Relaxed structures: AlNbO4

Biaxial strain was applied to AlNbO4 in the (100) plane. Positive strain is tensile. Indices refer to the conventional cell of the ordered crystal (P21212). The atoms and the rest of the lattice relaxed, so that the only stress is the imposed one.

AlNbO4 (P21212), relaxed in optPBE-vdW (VASP):
{"group": "P2_12_12", "cell": {"a": 4.531, "b": 4.989, "c": 5.546}, "sites": [["Al", "2a", 0, 0, 0.5839], ["Nb", "2b", 0, 0.5, 0.883], ["O", "4c", 0.2251, 0.1603, 0.8618], ["O", "4c", 0.2345, 0.6738, 0.6268]]}

AlNbO4 (P21212), relaxed in vdW-DF-cx (SIESTA):
{"group": "P2_12_12", "cell": {"a": 4.49, "b": 4.963, "c": 5.518}, "sites": [["Al", "2a", 0, 0, 0.5832], ["Nb", "2b", 0, 0.5, 0.8842], ["O", "4c", 0.228, 0.1609, 0.8601], ["O", "4c", 0.2364, 0.6754, 0.629]]}

AlNbO4 (P21212), -1% biaxial strain in the (100) plane, relaxed in PBEsol (VASP):
{"group": "P2_12_12", "cell": {"a": 4.54, "b": 4.887, "c": 5.433}, "sites": [["Al", "2a", 0, 0, 0.5807], ["Nb", "2b", 0, 0.5, 0.8872], ["O", "4c", 0.2251, 0.1594, 0.8598], ["O", "4c", 0.2335, 0.6744, 0.6281]]}

AlNbO4 (P21212), -1% biaxial strain in the (100) plane, relaxed in optPBE-vdW (VASP):
{"group": "P2_12_12", "cell": {"a": 4.576, "b": 4.939, "c": 5.491}, "sites": [["Al", "2a", 0, 0, 0.5806], ["Nb", "2b", 0, 0.5, 0.8864], ["O", "4c", 0.225, 0.1598, 0.8601], ["O", "4c", 0.2338, 0.6743, 0.6277]]}

AlNbO4 (P21212), -1% biaxial strain in the (100) plane, relaxed in vdW-DF-cx (SIESTA):
{"group": "P2_12_12", "cell": {"a": 4.54, "b": 4.914, "c": 5.463}, "sites": [["Al", "2a", 0, 0, 0.5797], ["Nb", "2b", 0, 0.5, 0.8877], ["O", "4c", 0.2278, 0.1606, 0.8582], ["O", "4c", 0.2355, 0.6758, 0.63]]}

AlNbO4 (P21212), -0.5% biaxial strain in the (100) plane, relaxed in PBEsol (VASP):
{"group": "P2_12_12", "cell": {"a": 4.516, "b": 4.912, "c": 5.46}, "sites": [["Al", "2a", 0, 0, 0.5825], ["Nb", "2b", 0, 0.5, 0.8853], ["O", "4c", 0.2253, 0.1596, 0.8607], ["O", "4c", 0.2339, 0.6742, 0.6276]]}

AlNbO4 (P21212), -0.5% biaxial strain in the (100) plane, relaxed in optPBE-vdW (VASP):
{"group": "P2_12_12", "cell": {"a": 4.553, "b": 4.964, "c": 5.519}, "sites": [["Al", "2a", 0, 0, 0.5823], ["Nb", "2b", 0, 0.5, 0.8846], ["O", "4c", 0.225, 0.16, 0.861], ["O", "4c", 0.2341, 0.6741, 0.6272]]}

AlNbO4 (P21212), -0.5% biaxial strain in the (100) plane, relaxed in vdW-DF-cx (SIESTA):
{"group": "P2_12_12", "cell": {"a": 4.515, "b": 4.939, "c": 5.49}, "sites": [["Al", "2a", 0, 0, 0.5815], ["Nb", "2b", 0, 0.5, 0.8859], ["O", "4c", 0.2279, 0.1607, 0.8592], ["O", "4c", 0.236, 0.6756, 0.6295]]}

AlNbO4 (P21212), +0.5% biaxial strain in the (100) plane, relaxed in PBEsol (VASP):
{"group": "P2_12_12", "cell": {"a": 4.468, "b": 4.961, "c": 5.515}, "sites": [["Al", "2a", 0, 0, 0.5859], ["Nb", "2b", 0, 0.5, 0.882], ["O", "4c", 0.2254, 0.1602, 0.8625], ["O", "4c", 0.2348, 0.6739, 0.6267]]}

AlNbO4 (P21212), +0.5% biaxial strain in the (100) plane, relaxed in optPBE-vdW (VASP):
{"group": "P2_12_12", "cell": {"a": 4.508, "b": 5.014, "c": 5.574}, "sites": [["Al", "2a", 0, 0, 0.5855], ["Nb", "2b", 0, 0.5, 0.8815], ["O", "4c", 0.2251, 0.1606, 0.8625], ["O", "4c", 0.2348, 0.6735, 0.6264]]}

AlNbO4 (P21212), +0.5% biaxial strain in the (100) plane, relaxed in vdW-DF-cx (SIESTA):
{"group": "P2_12_12", "cell": {"a": 4.466, "b": 4.988, "c": 5.546}, "sites": [["Al", "2a", 0, 0, 0.5849], ["Nb", "2b", 0, 0.5, 0.8826], ["O", "4c", 0.2281, 0.1612, 0.8611], ["O", "4c", 0.2369, 0.6752, 0.6285]]}

AlNbO4 (P21212), +1% biaxial strain in the (100) plane, relaxed in PBEsol (VASP):
{"group": "P2_12_12", "cell": {"a": 4.445, "b": 4.986, "c": 5.543}, "sites": [["Al", "2a", 0, 0, 0.5875], ["Nb", "2b", 0, 0.5, 0.8805], ["O", "4c", 0.2254, 0.1605, 0.8633], ["O", "4c", 0.2351, 0.6736, 0.6263]]}

AlNbO4 (P21212), +1% biaxial strain in the (100) plane, relaxed in optPBE-vdW (VASP):
{"group": "P2_12_12", "cell": {"a": 4.486, "b": 5.039, "c": 5.602}, "sites": [["Al", "2a", 0, 0, 0.5871], ["Nb", "2b", 0, 0.5, 0.88], ["O", "4c", 0.2251, 0.161, 0.8632], ["O", "4c", 0.2352, 0.6732, 0.626]]}

AlNbO4 (P21212), +1% biaxial strain in the (100) plane, relaxed in vdW-DF-cx (SIESTA):
{"group": "P2_12_12", "cell": {"a": 4.442, "b": 5.013, "c": 5.573}, "sites": [["Al", "2a", 0, 0, 0.5866], ["Nb", "2b", 0, 0.5, 0.8811], ["O", "4c", 0.2281, 0.1614, 0.862], ["O", "4c", 0.2372, 0.6749, 0.6281]]}

AlNbO4 (P21212), +1% biaxial strain in the (100) plane, other dimensions held, relaxed in PBEsol (VASP):
{"group": "P2_12_12", "cell": {"a": 4.492, "b": 4.986, "c": 5.543}, "sites": [["Al", "2a", 0, 0, 0.5864], ["Nb", "2b", 0, 0.5, 0.8812], ["O", "4c", 0.2244, 0.1608, 0.8639], ["O", "4c", 0.2334, 0.6731, 0.6262]]}

AlNbO4 (P21212), +1% biaxial strain in the (100) plane, other dimensions held, relaxed in optPBE-vdW (VASP):
{"group": "P2_12_12", "cell": {"a": 4.531, "b": 5.039, "c": 5.602}, "sites": [["Al", "2a", 0, 0, 0.5861], ["Nb", "2b", 0, 0.5, 0.8806], ["O", "4c", 0.2241, 0.1613, 0.8638], ["O", "4c", 0.2337, 0.6729, 0.6259]]}

AlNbO4 (P21212), +1% biaxial strain in the (100) plane, other dimensions held, relaxed in vdW-DF-cx (SIESTA):
{"group": "P2_12_12", "cell": {"a": 4.49, "b": 5.013, "c": 5.573}, "sites": [["Al", "2a", 0, 0, 0.5853], ["Nb", "2b", 0, 0.5, 0.8821], ["O", "4c", 0.227, 0.1617, 0.8626], ["O", "4c", 0.2354, 0.6745, 0.6281]]}
